Relaxed structures: La2BiO2

The amount of B in La2BiO2 was varied, by putting it in place of one O atom in cells of 25 and 10 atoms. In each cell the atoms and the lattice relaxed.

La2BiO2 (I4/mmm), relaxed in HSE12s:
{"group": "I4/mmm", "cell": {"a": 4.062, "c": 14.276}, "sites": [["Bi", "2a", 0, 0, 0], ["La", "4e", 0, 0, 0.3344], ["O", "4d", 0, 0.5, 0.25]]}

B substituting for O in La2BiO2 (I4/mmm), 10% B, relaxed in r2SCAN:
25
Lattice="-4.2947 -8.0919 0.0006 8.6075 -4.0549 -0.0007 -2.157 6.0732 6.7872" pbc="T T T"
Bi 4.396 -7.854 0.02
Bi -0.082 -4.281 0.017
Bi 0.001 -8.437 0.269
Bi 4.296 -3.723 0.267
B 4.299 -2.036 1.968
La 1.647 -2.01 2.098
La 6.951 -2.045 2.094
La -2.121 -6.06 2.292
La 2.152 -6.072 2.285
La -2.181 -2.03 2.295
O 2.224 -8.146 3.414
O -0.005 -6.14 3.445
O 4.309 -6.007 3.448
O 2.079 -4.001 3.419
O -2.151 -4.046 3.534
O 2.114 -0.052 3.471
O -2.122 0.053 3.473
O -0.145 -2.02 3.583
O 0.137 2.021 3.578
La 4.274 -3.935 4.424
La 4.326 -0.122 4.418
La 0.022 -4.091 4.671
La -4.327 -4.002 4.669
La -0.004 0.001 4.732
Bi 2.149 -6.074 6.713

B substituting for O in La2BiO2 (I4/mmm), 10% B, relaxed in PBEsol:
25
Lattice="-4.2455 -8.0011 0.0023 8.5112 -4.0107 0.0023 -2.1321 6.0036 6.6931" pbc="T T T"
Bi 4.368 -7.812 0.016
Bi -0.108 -4.195 0.014
Bi 0.011 -8.314 0.277
Bi 4.247 -3.709 0.272
B 4.252 -2.012 1.976
La 1.626 -1.989 2.062
La 6.877 -2.024 2.062
La 2.129 -6.007 2.249
La -2.1 -5.999 2.256
La -2.151 -2.004 2.256
O 2.209 -8.059 3.37
O -0.005 -6.073 3.391
O 4.263 -5.941 3.393
O 2.049 -3.955 3.369
O 2.081 -0.06 3.429
O -2.088 0.059 3.431
O -2.126 -4.002 3.494
O -0.148 -1.998 3.545
O 0.141 1.996 3.542
La 4.226 -3.869 4.347
La 4.277 -0.144 4.344
La 0.014 -4.051 4.616
La -4.267 -3.952 4.616
La -0.004 0 4.687
Bi 2.128 -6.007 6.609

B substituting for O in La2BiO2 (I4/mmm), 10% B, relaxed in HSE06:
25
Lattice="-4.2847 -8.0786 0.0013 8.5815 -4.0451 0.0002 -2.1486 6.0609 6.7856" pbc="T T T"
Bi 4.378 -7.822 0.02
Bi -0.087 -4.294 0.019
Bi 0.003 -8.457 0.282
Bi 4.288 -3.681 0.28
B 4.287 -2.038 1.991
La 1.635 -2.003 2.092
La 6.937 -2.039 2.096
La 2.144 -6.061 2.291
La -2.118 -6.046 2.301
La -2.175 -2.032 2.303
O 2.216 -8.129 3.414
O -0.007 -6.13 3.444
O 4.294 -5.994 3.448
O 2.071 -3.995 3.414
O -2.146 -4.039 3.541
O -2.115 0.049 3.47
O 2.108 -0.05 3.464
O -0.143 -2.018 3.578
O 0.137 2.019 3.578
La 4.262 -3.926 4.415
La 4.312 -0.119 4.412
La 0.031 -4.082 4.656
La -4.323 -3.996 4.658
La -0.003 0 4.717
Bi 2.134 -6.061 6.716

B substituting for O in La2BiO2 (I4/mmm), 10% B, relaxed in HSE12s:
25
Lattice="-4.2793 -8.075 0.0017 8.572 -4.044 0.0003 -2.1466 6.0582 6.7963" pbc="T T T"
Bi 4.378 -7.823 0.018
Bi -0.089 -4.289 0.017
Bi 0.006 -8.453 0.288
Bi 4.282 -3.678 0.285
B 4.282 -2.035 1.994
La 1.631 -2.004 2.1
La 6.932 -2.039 2.101
La 2.142 -6.059 2.298
La -2.115 -6.045 2.311
La -2.173 -2.03 2.313
O 2.216 -8.126 3.418
O -0.007 -6.127 3.45
O 2.067 -3.994 3.418
O 4.29 -5.993 3.452
O -2.144 -4.038 3.546
O -2.11 0.049 3.474
O 2.103 -0.05 3.47
O -0.146 -2.018 3.586
O 0.138 2.018 3.586
La 4.256 -3.925 4.417
La 4.308 -0.12 4.413
La 0.027 -4.081 4.661
La -4.315 -3.994 4.662
La -0.004 0 4.721
Bi 2.133 -6.061 6.725

B substituting for O in La2BiO2 (I4/mmm), 25% B, relaxed in r2SCAN:
10
Lattice="-4.7012 4.0191 0 -4.6748 -3.9927 0 2.3374 1.9963 6.2734" pbc="T T T"
Bi -4.7 0.329 0.297
Bi -4.741 3.713 0.297
La -2.659 -1.974 2.035
La -2.081 1.997 2.035
B -4.721 2.021 2.178
O -2.383 4.017 3.26
O -2.37 0.012 3.376
O -0.033 2.008 3.374
La -4.745 0.161 4.165
La -4.696 3.881 4.165

B substituting for O in La2BiO2 (I4/mmm), 25% B, relaxed in PBEsol:
10
Lattice="-4.6367 3.994 0 -4.6058 -3.9621 0 2.3029 1.9811 6.149" pbc="T T T"
Bi -4.628 0.318 0.284
Bi -4.681 3.702 0.284
La -2.633 -1.961 1.984
La -2.04 1.987 1.984
B -4.655 2.01 2.124
O -2.352 3.991 3.194
O -2.336 0.013 3.306
O -0.033 1.994 3.327
La -4.671 0.172 4.098
La -4.638 3.848 4.098

B substituting for O in La2BiO2 (I4/mmm), 25% B, relaxed in HSE06:
10
Lattice="-4.7129 3.9864 0 -4.6909 -3.9654 0 2.3455 1.9827 6.2939" pbc="T T T"
Bi -4.717 0.356 0.3
Bi -4.75 3.651 0.3
La -2.658 -1.962 2.055
La -2.096 1.982 2.055
B -4.734 2.003 2.209
O -2.388 3.986 3.276
O -2.377 0.01 3.389
O -0.032 1.993 3.364
La -4.756 0.162 4.158
La -4.711 3.844 4.158

B substituting for O in La2BiO2 (I4/mmm), 25% B, relaxed in HSE12s:
10
Lattice="-4.7056 3.9878 0 -4.6838 -3.9669 0 2.3419 1.9834 6.3001" pbc="T T T"
Bi -4.71 0.359 0.3
Bi -4.742 3.649 0.3
La -2.657 -1.962 2.06
La -2.09 1.983 2.06
B -4.726 2.004 2.205
O -2.384 3.987 3.278
O -2.373 0.01 3.391
O -0.032 1.994 3.37
La -4.749 0.158 4.162
La -4.703 3.85 4.162
